Relaxed structures: PdAu3

One point defect at a time was put into PdAu3: Pd vacancy; Au interstitial; C interstitial. The perfect cell has 32 atoms. Its lattice was held, and the atoms relaxed.

A neutral Pd vacancy in PdAu3 (Pm-3m), 32-atom cell, relaxed in PBE:
{"group": "Pm-3m", "cell": {"a": 8.202}, "sites": [["Au", "12i", 0, 0.2473, 0.2473], ["Au", "12j", 0.2494, 0.2494, 0.5], ["Pd", "1b", 0.5, 0.5, 0.5], ["Pd", "3c", 0, 0.5, 0.5], ["Pd", "3d", 0, 0, 0.5]]}

A neutral Au interstitial in PdAu3 (Pm-3m), 32-atom cell, relaxed in PBE:
{"group": "P4/mmm", "cell": {"a": 8.202, "c": 8.202}, "sites": [["Au", "1a", 0, 0, 0], ["Au", "4l", 0, 0.3109, 0], ["Au", "4m", 0, 0.2659, 0.5], ["Au", "4n", 0.2678, 0.5, 0], ["Au", "4o", 0.2564, 0.5, 0.5], ["Au", "8r", 0.2461, 0.2461, 0.2479], ["Pd", "2g", 0, 0, 0.3098], ["Pd", "2h", 0.5, 0.5, 0.2571], ["Pd", "4i", 0, 0.5, 0.2674]]}

A neutral C interstitial in PdAu3 (Pm-3m), 32-atom cell, relaxed in PBE:
{"group": "P4/mmm", "cell": {"a": 8.202, "c": 8.202}, "sites": [["Au", "4l", 0, 0.2663, 0], ["Au", "4m", 0, 0.2483, 0.5], ["Au", "4n", 0.2548, 0.5, 0], ["Au", "4o", 0.2497, 0.5, 0.5], ["Au", "8r", 0.2523, 0.2523, 0.2527], ["C", "1a", 0, 0, 0], ["Pd", "2g", 0, 0, 0.2423], ["Pd", "2h", 0.5, 0.5, 0.2524], ["Pd", "4i", 0, 0.5, 0.2529]]}
